Relaxed structures from a DFT study of Gd on B's site in BN (P63/mmc)

They can include metastable forms and reference structures, such as a clean host or a free molecule. Learned potentials proposed many of the starting structures, and made any amorphous part.

A periodic cell (B99GdN100), relaxed in r2SCAN+rVV10:
200
Lattice="12.5026 0 0 6.2513 10.8276 0 0 0 13.0573" pbc="T T T"
N 1.402 0.651 1.222
N 11.127 0.652 1.2
B 7.574 10.081 1.3
B 17.459 10.082 1.281
B 2.561 1.419 1.402
B 9.966 1.419 1.375
N 8.8 9.343 1.45
N 16.231 9.344 1.418
N 6.264 9.397 1.416
N 3.811 0.709 1.516
N 8.715 0.71 1.482
N 10.011 2.877 1.549
B 6.264 7.949 1.543
B 16.255 7.923 1.538
B 10.034 10.093 1.52
B 14.996 10.093 1.489
N 6.264 0.714 1.647
B 5.03 1.44 1.608
B 7.497 1.44 1.593
N 2.518 2.878 1.562
N 5.017 2.886 1.637
N 7.509 2.886 1.629
B 3.761 3.604 1.614
B 6.263 3.609 1.648
B 8.766 3.602 1.609
B 11.269 3.637 1.567
B 13.762 3.637 1.57
N 3.768 5.052 1.629
N 8.76 5.05 1.639
N 11.251 5.081 1.558
N 13.78 5.081 1.554
B 5.015 5.775 1.63
B 7.512 5.773 1.638
B 10.009 5.778 1.605
B 12.516 5.779 1.576
B 15.021 5.779 1.592
N 5.016 7.219 1.585
N 7.512 7.218 1.599
N 10.018 7.212 1.622
N 12.515 7.218 1.619
N 15.013 7.213 1.6
B 8.774 7.922 1.56
B 11.268 7.933 1.618
B 13.762 7.933 1.603
N 11.274 9.373 1.619
N 13.757 9.372 1.599
B 12.516 10.098 1.624
N 12.515 3.01 1.665
N 6.263 5.053 1.657
Gd 12.501 1.191 2.725
B 6.249 0.722 4.882
N 4.997 1.445 4.907
N 7.5 1.445 4.905
B 4.999 2.889 4.91
B 7.498 2.889 4.908
N 3.746 3.61 4.95
N 6.248 3.61 4.891
N 8.751 3.61 4.946
B 3.747 5.056 4.913
B 6.248 5.055 4.887
B 8.749 5.056 4.909
N 4.997 5.777 4.89
N 7.499 5.777 4.888
N 10 5.776 4.911
N 12.5 5.776 4.941
N 14.999 5.776 4.914
B 4.997 7.22 4.905
B 7.5 7.22 4.904
B 10.001 7.221 4.884
B 12.5 7.221 4.885
B 14.999 7.221 4.886
N 6.248 7.945 4.938
N 8.748 7.945 4.901
N 11.249 7.942 4.875
N 13.75 7.942 4.876
N 16.251 7.945 4.901
B 11.251 9.385 4.88
B 13.748 9.385 4.879
N 9.998 10.108 4.929
N 12.5 10.107 4.873
N 15.002 10.108 4.925
B 3.753 0.722 4.967
B 8.744 0.722 4.963
B 11.249 5.06 4.973
B 13.75 5.06 4.975
B 6.248 9.377 5.041
B 8.755 9.383 4.958
B 16.244 9.383 4.955
N 2.497 1.445 5.09
N 10 1.445 5.086
B 2.503 2.896 5.056
B 9.994 2.896 5.052
N 11.249 3.612 5.094
N 13.75 3.612 5.097
N 7.498 10.113 5.066
N 17.502 10.113 5.064
B 1.267 0.718 5.242
B 11.23 0.718 5.239
B 12.5 2.912 5.22
N 12.5 1.447 5.303
N 1.268 0.716 8.228
N 3.768 0.717 8.186
N 6.27 0.715 8.155
N 8.769 0.715 8.184
N 11.268 0.715 8.228
B 2.519 1.439 8.223
B 5.02 1.437 8.172
B 7.519 1.437 8.171
B 10.017 1.439 8.221
N 2.519 2.883 8.216
N 5.019 2.88 8.169
N 7.519 2.88 8.168
N 10.019 2.883 8.214
N 12.52 2.883 8.246
B 3.77 3.603 8.19
B 6.269 3.602 8.165
B 8.768 3.604 8.188
B 11.268 3.606 8.232
B 13.771 3.606 8.233
N 3.768 5.046 8.173
N 6.269 5.045 8.157
N 8.769 5.048 8.171
N 11.269 5.049 8.203
N 13.77 5.048 8.204
B 5.019 5.767 8.164
B 7.518 5.768 8.163
B 10.018 5.77 8.181
B 12.519 5.77 8.196
B 15.021 5.768 8.183
N 5.018 7.211 8.162
N 7.519 7.212 8.161
N 10.02 7.213 8.161
N 12.519 7.213 8.164
N 15.02 7.212 8.162
B 6.269 7.931 8.176
B 8.769 7.934 8.169
B 11.269 7.935 8.161
B 13.77 7.933 8.162
B 16.27 7.932 8.171
N 6.269 9.376 8.195
N 8.77 9.378 8.179
N 11.27 9.379 8.152
N 13.771 9.377 8.152
N 16.271 9.376 8.178
B 7.519 10.098 8.214
B 10.02 10.1 8.177
B 12.521 10.099 8.155
B 15.02 10.098 8.176
B 17.52 10.097 8.213
B 12.519 1.439 8.254
N 17.501 10.104 11.343
B 1.245 0.724 11.389
B 3.747 0.723 11.387
B 6.249 0.723 11.399
B 8.751 0.723 11.377
B 11.253 0.724 11.382
N 2.499 1.445 11.377
N 4.999 1.444 11.399
N 7.499 1.444 11.392
N 9.998 1.445 11.367
N 12.5 1.444 11.362
B 2.497 2.887 11.408
B 4.998 2.888 11.412
B 7.499 2.888 11.409
B 10.001 2.887 11.403
B 12.5 2.883 11.417
N 3.749 3.609 11.413
N 6.249 3.61 11.416
N 8.749 3.61 11.411
N 11.25 3.609 11.418
N 13.75 3.609 11.419
B 3.748 5.052 11.414
B 6.249 5.053 11.415
B 8.749 5.052 11.419
B 11.25 5.051 11.428
B 13.751 5.051 11.425
N 4.999 5.774 11.406
N 7.499 5.774 11.411
N 9.999 5.774 11.419
N 12.5 5.774 11.421
N 15.001 5.774 11.411
B 4.999 7.218 11.384
B 7.499 7.218 11.391
B 9.999 7.218 11.408
B 12.5 7.218 11.415
B 15.001 7.218 11.397
N 6.249 7.939 11.369
N 8.749 7.939 11.385
N 11.25 7.94 11.409
N 13.751 7.94 11.399
N 16.251 7.939 11.371
B 6.249 9.385 11.355
B 8.749 9.384 11.377
B 11.25 9.384 11.4
B 13.751 9.384 11.391
B 16.252 9.384 11.362
N 7.499 10.104 11.354
N 10 10.106 11.382
N 12.5 10.106 11.398
N 15 10.106 11.368

A periodic cell (B47GdN48, charge -1, atomic moments summing to 0.6 μB), relaxed in r2SCAN+rVV10:
96
Lattice="3.7508 -6.4965 6.5286 -7.5016 0 6.5286 -5.001 -8.662 0" pbc="T T T"
B -0.012 -2.872 1.628
N -0.009 -1.437 1.601
B -1.281 -0.709 1.564
B -3.731 -9.382 1.721
B -1.279 -5.049 1.748
N -1.263 -3.604 1.704
N -2.524 -1.441 1.693
B -2.508 -2.864 1.769
N -3.663 -7.999 1.894
B -2.485 -7.251 1.926
N -2.529 -5.767 1.918
N -3.751 -3.551 1.911
B -3.779 -4.983 2.131
N -5.023 -5.605 2.308
B -3.774 -12.257 4.744
N -2.518 -11.533 4.708
N 1.233 -5.04 4.709
B -2.516 -10.086 4.841
B -8.755 -7.922 4.84
N -5.012 -11.538 4.874
B -7.514 -10.091 4.935
B -5.013 -10.091 4.909
N -8.76 -9.371 4.893
N -6.26 -9.372 4.933
N -3.761 -9.374 4.927
N -1.26 -9.375 4.883
B -1.259 -7.928 4.93
N -7.502 -7.206 4.914
N -0.006 -7.206 4.891
B -7.505 -5.764 4.939
B -0.013 -5.763 4.862
B -1.263 -3.597 4.939
B -5.014 -1.438 4.863
B -6.253 -7.925 4.951
B -3.761 -7.926 4.965
N -5.006 -7.209 5.018
N -2.504 -7.208 4.989
B -5.009 -5.767 4.997
B -2.51 -5.764 5.009
N -6.263 -5.041 5.028
N -1.256 -5.041 4.956
B -6.26 -3.602 4.967
B -3.76 -3.6 5.005
N -5.009 -2.881 4.96
N -2.508 -2.875 4.977
N -3.754 -5.041 5.051
Gd -1.092 -13.316 7.009
N -2.624 -14.481 7.926
N -6.251 -12.26 8.139
B -7.497 -11.542 8.116
N -7.496 -10.102 8.149
N -6.25 -7.933 8.145
N -3.765 -7.914 8.135
B -5.011 -7.202 8.115
N -5.019 -5.762 8.107
N -2.519 -5.76 8.125
B -6.273 -5.043 8.129
B -3.764 -5.047 8.106
N -6.261 -3.605 8.132
N -3.748 -3.607 8.105
B -5.001 -2.892 8.128
B -3.775 -13.723 8.166
B -4.99 -11.541 8.197
N -9.984 -10.13 8.209
N -5.002 -10.094 8.183
B -8.747 -9.385 8.223
B -6.25 -9.377 8.154
B -3.764 -9.35 8.216
N -1.268 -7.916 8.213
B -7.496 -7.213 8.22
B -2.513 -7.199 8.161
B -0.017 -7.203 8.216
N -7.521 -5.767 8.191
N -0.04 -5.763 8.226
B -1.269 -5.043 8.179
N -3.739 -12.253 8.283
N -8.717 -7.944 8.328
N -2.527 -10.043 8.369
B -1.262 -9.347 8.355
B -2.5 -11.482 8.548
N -8.773 -13.699 11.054
B -8.775 -12.252 11.068
B -5.025 -5.769 11.132
N -6.239 -13.692 11.273
B -6.242 -12.267 11.287
N -7.518 -11.545 11.267
B -3.75 -7.94 11.302
N -5.01 -7.208 11.253
N -2.508 -7.236 11.281
B -7.51 -14.434 11.365
N -5.006 -11.535 11.399
B -7.513 -10.095 11.366
B -5.009 -10.095 11.406
N -6.265 -9.374 11.398
N -3.762 -9.379 11.415
B -6.258 -7.928 11.367

A periodic cell (B47GdN48), relaxed in r2SCAN+rVV10:
96
Lattice="3.7508 -6.4965 6.5286 -7.5016 0 6.5286 -5.001 -8.662 0" pbc="T T T"
N -3.607 -8.022 1.261
B -3.759 -5.011 1.414
B -1.29 -0.736 1.399
N -2.505 -5.783 1.506
N -3.748 -3.576 1.499
B -2.504 -2.885 1.535
N -2.527 -1.464 1.488
N 0.005 -1.437 1.494
B -1.259 -5.056 1.61
N -1.25 -3.61 1.603
B 0 -2.879 1.6
Gd -4.958 -7.264 2.704
B -3.749 -12.272 4.882
N -5.004 -11.546 4.925
N -2.503 -11.546 4.865
B -7.509 -10.107 4.949
B -2.495 -10.11 4.929
N -8.75 -9.383 4.897
N -1.251 -9.383 4.895
B -8.758 -7.941 4.919
B -1.244 -7.944 4.937
N -0.003 -7.218 4.878
B 0.001 -5.774 4.889
N -1.254 -5.052 4.929
N 1.247 -5.051 4.857
B -6.252 -3.604 4.941
B -1.252 -3.608 4.925
N -5.001 -2.889 4.908
N -2.503 -2.886 4.924
B -5.004 -1.442 4.867
B -5.003 -10.114 5.023
N -3.753 -9.38 5.043
N -7.497 -7.219 5.037
B -7.508 -5.77 5.014
B -2.494 -5.77 5.032
B -3.754 -3.604 4.956
N -6.252 -9.381 5.056
N -2.504 -7.219 5.056
N -6.248 -5.055 5.057
N -3.753 -5.055 5.065
B -3.733 -7.952 5.216
B -6.271 -7.949 5.207
B -5.003 -5.755 5.217
N -5.001 -7.219 5.29
N -2.629 -14.501 7.857
N -1.26 -12.127 7.875
B -11.196 -9.414 7.912
B -9.948 -7.251 7.922
B -3.797 -13.737 7.953
B -2.506 -11.499 7.969
N -9.961 -10.15 8.043
N -0.053 -5.778 8.044
N -3.752 -12.272 8.061
N -2.524 -10.059 8.068
B -8.728 -9.399 8.098
B -1.257 -9.367 8.077
N -8.694 -7.954 8.061
N -1.264 -7.931 8.142
B -0.016 -7.219 8.063
N -6.25 -12.273 8.188
B -7.495 -11.557 8.209
B -4.995 -11.554 8.164
N -7.485 -10.117 8.199
N -5 -10.107 8.214
B -6.244 -9.388 8.235
B -3.762 -9.364 8.188
N -3.759 -7.926 8.245
B -7.48 -7.219 8.189
B -2.507 -7.214 8.211
N -7.503 -5.774 8.204
N -2.517 -5.776 8.215
B -3.757 -5.056 8.246
B -1.274 -5.053 8.153
B -6.259 -5.048 8.236
N -6.252 -3.61 8.189
N -3.742 -3.622 8.215
B -4.987 -2.908 8.157
N -6.239 -7.943 8.254
B -5.002 -7.21 8.273
N -5.009 -5.77 8.259
B -7.505 -14.435 11.381
N -8.751 -13.714 11.351
N -6.246 -13.715 11.379
B -8.751 -12.275 11.386
B -6.252 -12.273 11.392
N -4.997 -11.551 11.433
N -7.499 -11.549 11.371
B -7.499 -10.109 11.387
B -5 -10.106 11.404
N -6.25 -9.385 11.379
N -3.748 -9.386 11.404
B -6.249 -7.941 11.383
B -3.751 -7.938 11.375
N -5.001 -7.219 11.371
N -2.499 -7.22 11.363
B -4.997 -5.772 11.388

A periodic cell (B47GdN48, charge +1, net moment 1 μB), relaxed in HSE06:
96
Lattice="3.7508 -6.4965 6.5286 -7.5016 0 6.5286 -5.001 -8.662 0" pbc="T T T"
B -3.701 -5.026 1.348
N -3.622 -7.98 1.398
N -2.479 -5.776 1.448
B -1.286 -0.725 1.393
N -3.748 -3.599 1.476
B -2.495 -2.885 1.515
N -2.525 -1.46 1.465
N 0.002 -1.418 1.511
B -1.235 -5.044 1.565
N -1.244 -3.6 1.568
B 0.005 -2.869 1.584
Gd -5.014 -7.318 2.855
N 1.247 -5.049 4.848
B -3.751 -12.271 4.87
N -5.004 -11.543 4.916
N -2.502 -11.544 4.864
B -7.511 -10.106 4.947
B -2.494 -10.107 4.921
N -8.75 -9.382 4.902
N -1.25 -9.381 4.892
B -8.757 -7.942 4.929
B -1.244 -7.942 4.933
N -0.004 -7.217 4.869
B 0 -5.773 4.878
N -1.255 -5.051 4.921
B -6.251 -3.602 4.933
B -3.754 -3.601 4.95
B -1.253 -3.607 4.915
N -5.001 -2.889 4.904
N -2.503 -2.885 4.914
B -5.005 -1.44 4.874
B -5.002 -10.113 5.025
N -3.752 -9.375 5.048
B -7.509 -5.77 5.02
B -2.493 -5.77 5.034
N -6.244 -5.058 5.047
N -6.251 -9.377 5.057
N -7.494 -7.219 5.054
N -2.505 -7.219 5.066
N -3.755 -5.056 5.057
B -6.276 -7.952 5.26
B -3.727 -7.952 5.258
B -5.001 -5.749 5.251
N -5.001 -7.219 5.35
N -2.632 -14.471 7.886
B -3.824 -13.741 7.921
N -1.261 -12.11 7.884
B -2.564 -11.515 7.892
N -3.78 -12.275 7.975
N -9.972 -10.131 8.039
B -11.204 -9.389 7.957
B -9.937 -7.245 7.955
B -0.021 -7.228 8.044
N -0.063 -5.787 8.028
B -5.021 -11.552 8.116
N -2.524 -10.089 8.057
B -8.73 -9.393 8.097
B -1.259 -9.383 8.059
N -1.267 -7.951 8.12
N -8.695 -7.947 8.063
B -1.286 -5.058 8.135
B -4.99 -2.896 8.14
N -6.263 -12.277 8.161
B -7.505 -11.556 8.188
N -7.491 -10.115 8.183
N -5.008 -10.111 8.187
B -6.251 -9.387 8.215
B -3.771 -9.376 8.179
N -6.238 -7.942 8.23
N -3.758 -7.939 8.229
B -7.475 -7.215 8.17
B -2.509 -7.223 8.195
N -7.495 -5.769 8.176
N -5.009 -5.771 8.239
N -2.523 -5.784 8.201
B -3.76 -5.056 8.23
B -6.254 -5.041 8.212
N -6.251 -3.6 8.165
N -3.75 -3.619 8.197
B -5.001 -7.213 8.255
N -8.751 -13.712 11.344
B -7.504 -14.434 11.373
N -6.245 -13.715 11.387
B -8.75 -12.274 11.363
B -6.249 -12.273 11.389
N -4.994 -11.551 11.426
N -7.498 -11.549 11.37
B -7.497 -10.106 11.377
B -4.999 -10.105 11.395
N -6.249 -9.384 11.37
N -3.747 -9.386 11.397
B -6.25 -7.939 11.373
B -3.751 -7.938 11.373
N -5.001 -7.217 11.364
N -2.499 -7.218 11.37
B -4.999 -5.772 11.372

A periodic cell (B47GdN48), relaxed in HSE06:
96
Lattice="3.7508 -6.4965 6.5286 -7.5016 0 6.5286 -5.001 -8.662 0" pbc="T T T"
B -1.256 -5.057 1.673
N -1.25 -3.61 1.666
B -2.504 -2.886 1.726
B -0.001 -2.88 1.66
N -2.503 -5.782 1.771
N -3.746 -3.573 1.768
N -2.53 -1.466 1.754
N 0.004 -1.438 1.754
B -1.295 -0.739 1.836
B -3.692 -9.422 1.862
N -6.397 -8.01 1.893
B -2.437 -7.251 1.875
N -5.013 -5.615 1.904
B -3.758 -5.006 1.853
N -3.592 -8.033 1.982
N 1.252 -5.054 4.748
B -3.758 -12.268 4.784
N -2.499 -11.551 4.761
N -4.998 -11.552 4.886
B -7.497 -10.107 4.924
B -5 -10.105 4.918
B -2.503 -10.098 4.861
N -8.753 -9.383 4.889
N -6.25 -9.386 4.937
N -3.749 -9.387 4.927
N -1.25 -9.385 4.885
B -8.745 -7.943 4.854
B -6.248 -7.939 4.922
B -3.754 -7.937 4.924
B -1.253 -7.939 4.911
N -7.506 -7.217 4.915
N -2.497 -7.219 4.942
N 0.002 -7.217 4.877
B -7.501 -5.775 4.902
B -5.001 -5.779 4.929
B -2.502 -5.776 4.938
B -0.006 -5.777 4.852
N -6.254 -5.052 4.93
N -3.749 -5.052 4.946
N -1.247 -5.054 4.915
B -6.251 -3.612 4.9
B -3.749 -3.611 4.935
B -1.25 -3.611 4.914
N -5.002 -2.885 4.912
N -2.498 -2.888 4.936
B -4.994 -1.448 4.852
N -5.002 -7.219 4.956
Gd -1.197 -13.739 7.089
N -6.253 -12.273 8.114
B -7.495 -11.554 8.096
N -7.484 -10.116 8.127
N -5 -10.103 8.133
B -6.242 -9.386 8.115
N -6.233 -7.942 8.109
N -3.759 -7.925 8.101
B -5 -7.21 8.077
B -2.508 -7.216 8.109
N -7.502 -5.775 8.142
N -5.011 -5.77 8.072
N -2.518 -5.777 8.083
B -3.759 -5.059 8.061
B -1.275 -5.053 8.135
B -6.261 -5.048 8.098
N -6.252 -3.609 8.127
N -3.741 -3.624 8.082
B -4.987 -2.91 8.143
B -4.999 -11.549 8.161
B -8.725 -9.399 8.226
B -3.763 -9.361 8.161
N -1.265 -7.932 8.171
B -7.473 -7.221 8.167
B -0.018 -7.221 8.235
N -0.057 -5.779 8.241
B -3.806 -13.733 8.338
N -3.757 -12.267 8.256
N -9.958 -10.153 8.26
N -2.525 -10.054 8.266
B -1.258 -9.368 8.251
N -8.688 -7.955 8.277
B -2.511 -11.491 8.352
B -7.485 -14.447 11.129
N -8.753 -13.714 11.062
B -8.755 -12.25 11.137
B -5.021 -5.784 11.131
N -6.255 -13.715 11.284
B -6.247 -12.266 11.302
N -7.505 -11.549 11.274
B -3.752 -7.948 11.294
N -5.002 -7.216 11.266
N -2.501 -7.216 11.274
N -5.006 -11.549 11.394
B -7.505 -10.098 11.367
B -5.002 -10.106 11.393
N -6.252 -9.383 11.393
N -3.753 -9.381 11.391
B -6.259 -7.942 11.362

A periodic cell (B47GdN48, charge -1, net moment 1 μB), relaxed in HSE06:
96
Lattice="3.7508 -6.4965 6.5286 -7.5016 0 6.5286 -5.001 -8.662 0" pbc="T T T"
B -1.265 -5.059 1.687
N -1.255 -3.611 1.671
B -2.506 -2.879 1.721
B -0.005 -2.879 1.661
N -2.528 -1.459 1.734
N 0.002 -1.441 1.749
N -2.51 -5.786 1.794
N -3.749 -3.569 1.77
B -1.291 -0.72 1.808
B -3.696 -9.421 1.874
N -6.373 -7.995 1.87
B -2.453 -7.262 1.905
N -5.02 -5.613 1.912
B -3.769 -5.005 1.866
N -3.602 -8.042 2.038
B -3.766 -12.279 4.791
N -2.499 -11.556 4.771
B -8.745 -7.94 4.839
B -0.002 -5.768 4.842
N 1.229 -5.045 4.767
B -5.004 -1.441 4.844
N -5.006 -11.546 4.869
B -7.501 -10.104 4.906
B -5.002 -10.104 4.903
B -2.502 -10.109 4.865
N -8.755 -9.381 4.872
N -6.253 -9.383 4.921
N -3.749 -9.389 4.923
N -1.25 -9.387 4.878
B -6.246 -7.938 4.902
B -3.752 -7.94 4.911
B -1.248 -7.937 4.904
N -7.503 -7.218 4.902
N -5 -7.219 4.943
N -2.499 -7.218 4.935
N -0.001 -7.219 4.873
B -7.498 -5.776 4.891
B -5.001 -5.78 4.914
B -2.503 -5.774 4.922
N -6.252 -5.053 4.919
N -3.753 -5.05 4.933
N -1.257 -5.05 4.893
B -6.252 -3.612 4.887
B -3.753 -3.608 4.919
B -1.254 -3.609 4.895
N -5.004 -2.883 4.899
N -2.504 -2.884 4.92
Gd -1.121 -13.712 7.028
N -6.255 -12.273 8.105
B -7.497 -11.557 8.091
B -4.998 -11.551 8.149
N -7.489 -10.117 8.12
N -5.004 -10.103 8.129
B -6.246 -9.387 8.114
N -6.241 -7.943 8.11
N -3.764 -7.922 8.103
B -5.007 -7.208 8.091
B -2.512 -7.213 8.107
N -5.015 -5.77 8.073
N -2.52 -5.775 8.08
B -6.264 -5.052 8.118
B -3.763 -5.06 8.069
B -1.272 -5.055 8.124
N -6.256 -3.613 8.132
N -3.745 -3.624 8.075
B -4.992 -2.912 8.137
N -3.759 -12.264 8.238
N -9.963 -10.156 8.244
B -8.732 -9.4 8.218
B -3.767 -9.358 8.156
B -1.261 -9.364 8.241
N -1.268 -7.929 8.163
B -7.48 -7.222 8.174
B -0.017 -7.216 8.212
N -7.509 -5.777 8.157
N -0.05 -5.776 8.217
B -3.785 -13.737 8.303
B -2.511 -11.492 8.339
N -2.53 -10.051 8.252
N -8.697 -7.956 8.275
N -8.74 -13.707 11.047
B -7.489 -14.436 11.108
B -8.748 -12.261 11.129
N -6.249 -13.711 11.266
B -6.242 -12.265 11.29
N -7.497 -11.55 11.264
B -6.248 -7.944 11.349
B -3.766 -7.95 11.292
N -5.005 -7.243 11.274
N -2.505 -7.213 11.274
N -4.999 -11.55 11.384
B -7.502 -10.103 11.357
B -5.003 -10.107 11.379
N -6.254 -9.391 11.374
N -3.751 -9.39 11.372
B -4.997 -5.775 11.377

A periodic cell (B47GdN48, charge -2, net moment 2 μB), relaxed in HSE06:
96
Lattice="3.7508 -6.4965 6.5286 -7.5016 0 6.5286 -5.001 -8.662 0" pbc="T T T"
B -3.726 -9.38 1.61
N -6.36 -7.99 1.643
N -3.643 -7.988 1.597
B -0.006 -2.884 1.621
N -0.001 -1.45 1.591
B -1.277 -0.718 1.637
N -1.254 -3.622 1.695
B -2.513 -2.899 1.714
N -2.525 -1.471 1.68
B -2.474 -7.262 1.79
B -1.266 -5.068 1.751
N -3.758 -3.601 1.812
N -2.507 -5.787 1.92
B -3.769 -5.024 2.136
N -5.005 -5.573 2.693
B -5.01 -5.766 4.295
N -5.008 -7.235 4.721
B -3.77 -12.276 4.81
N -2.505 -11.559 4.772
B -6.239 -7.935 4.818
B -3.779 -7.934 4.815
N -6.276 -5.05 4.802
N 1.232 -5.052 4.808
N -3.742 -5.047 4.803
N -5.007 -11.551 4.899
B -7.505 -10.106 4.935
B -5.01 -10.104 4.899
B -2.514 -10.106 4.858
N -8.761 -9.386 4.901
N -6.257 -9.388 4.92
N -3.758 -9.392 4.894
N -1.262 -9.386 4.879
B -8.748 -7.941 4.858
B -1.269 -7.935 4.892
N -7.509 -7.221 4.854
N -2.511 -7.22 4.863
N -0.011 -7.219 4.911
B -7.497 -5.769 4.858
B -2.52 -5.767 4.875
B -0.012 -5.772 4.893
N -1.255 -5.052 4.94
B -6.265 -3.631 4.876
B -3.755 -3.628 4.894
B -1.26 -3.611 4.937
N -5.009 -2.893 4.887
B -5.009 -1.456 4.877
N -2.504 -2.886 4.965
Gd -1.275 -13.137 7.034
B -7.492 -11.57 8.125
N -6.238 -7.958 8.145
N -3.759 -7.945 8.113
B -5.001 -7.226 8.1
B -2.511 -7.228 8.122
N -5.013 -5.785 8.09
N -2.522 -5.787 8.102
B -6.263 -5.063 8.117
B -3.765 -5.069 8.078
N -6.254 -3.621 8.123
N -3.747 -3.628 8.095
B -4.997 -2.906 8.118
N -6.248 -12.288 8.169
N -9.979 -10.141 8.174
N -7.486 -10.129 8.155
N -4.996 -10.123 8.211
B -8.736 -9.406 8.194
B -6.239 -9.404 8.164
B -3.749 -9.386 8.208
N -1.268 -7.945 8.177
B -7.483 -7.235 8.203
B -0.016 -7.233 8.209
N -7.507 -5.788 8.183
B -1.274 -5.071 8.179
B -3.782 -13.758 8.319
B -4.982 -11.574 8.264
N -2.514 -10.08 8.332
B -1.261 -9.38 8.298
N -8.704 -7.966 8.273
N -0.053 -5.795 8.258
N -3.748 -12.288 8.419
B -2.472 -11.524 8.593
N -8.757 -13.72 11.111
B -8.755 -12.269 11.106
B -7.502 -14.449 11.264
N -6.257 -13.713 11.328
B -6.249 -12.271 11.344
N -7.512 -11.553 11.301
N -2.511 -7.228 11.345
B -5.006 -5.779 11.337
N -5.016 -11.549 11.443
B -7.515 -10.103 11.398
N -6.267 -9.387 11.449
B -3.764 -7.951 11.394
B -6.262 -7.94 11.431
N -5.011 -7.229 11.378
B -5.012 -10.108 11.453
N -3.766 -9.388 11.455

A periodic cell (B47GdN48, charge +1, net moment 1 μB), relaxed in HSE06:
96
Lattice="3.7508 -6.4965 6.5286 -7.5016 0 6.5286 -5.001 -8.662 0" pbc="T T T"
N -3.644 -8.052 1.305
B -3.779 -5.001 1.334
N -2.543 -5.8 1.488
B -2.504 -2.886 1.52
N 0.006 -1.473 1.467
N -2.506 -1.446 1.527
B -1.246 -0.768 1.458
N -6.366 -7.998 1.597
B -1.277 -5.072 1.588
N -1.267 -3.626 1.577
B -0.008 -2.915 1.567
Gd -4.703 -7.062 2.846
B -3.751 -12.27 4.881
N -5.005 -11.547 4.923
N -2.503 -11.545 4.857
B -7.51 -10.108 4.942
B -2.496 -10.11 4.923
N -8.75 -9.384 4.888
N -1.253 -9.382 4.883
B -8.757 -7.943 4.912
B -1.245 -7.947 4.927
N -0.005 -7.218 4.879
B 0 -5.775 4.893
N -1.256 -5.054 4.939
N 1.248 -5.052 4.869
B -6.253 -3.602 4.943
B -1.254 -3.608 4.926
N -5.001 -2.89 4.907
N -2.505 -2.889 4.919
B -5.004 -1.442 4.865
B -5.006 -10.115 5.022
N -6.254 -9.383 5.045
N -7.498 -7.218 5.025
N -2.512 -7.222 5.041
B -7.511 -5.771 5.013
B -2.494 -5.771 5.039
B -3.756 -3.602 4.953
N -3.754 -9.381 5.051
N -6.25 -5.055 5.068
N -3.76 -5.061 5.053
B -6.277 -7.954 5.196
B -3.735 -7.961 5.246
N -5.006 -7.222 5.314
B -5.011 -5.752 5.257
N -1.294 -12.122 7.83
B -2.526 -11.47 7.932
B -11.204 -9.445 7.923
B -9.969 -7.273 7.88
B -3.799 -13.678 8.007
N -3.766 -12.242 8.02
N -9.973 -10.164 8.037
N -0.003 -10.065 7.967
N -2.527 -10.042 8.047
B -1.259 -9.353 8.045
N -8.716 -7.965 8.009
B -5.017 -11.533 8.132
B -8.74 -9.41 8.071
N -1.251 -7.917 8.13
B -7.496 -7.231 8.148
B -0.004 -7.207 8.094
N -0.022 -5.761 8.095
B -4.995 -2.924 8.147
N -6.257 -12.268 8.178
B -7.507 -11.557 8.194
N -7.496 -10.119 8.173
N -5.008 -10.094 8.186
B -6.258 -9.386 8.206
B -3.77 -9.352 8.166
N -6.25 -7.943 8.223
N -3.76 -7.918 8.224
B -5.01 -7.211 8.25
B -2.504 -7.207 8.202
N -7.525 -5.788 8.178
N -5.019 -5.774 8.239
N -2.511 -5.771 8.213
B -6.274 -5.062 8.213
B -3.761 -5.061 8.237
B -1.271 -5.042 8.17
N -6.26 -3.627 8.167
N -3.749 -3.63 8.204
N -8.752 -13.713 11.341
B -7.504 -14.435 11.367
N -6.246 -13.715 11.376
B -8.751 -12.273 11.369
B -6.252 -12.272 11.38
N -4.997 -11.55 11.425
N -7.499 -11.547 11.357
B -7.498 -10.106 11.372
B -4.999 -10.105 11.395
N -6.249 -9.384 11.369
N -3.747 -9.385 11.399
B -6.25 -7.941 11.377
B -3.749 -7.938 11.371
N -5.001 -7.218 11.375
N -2.498 -7.219 11.36
B -4.997 -5.772 11.369
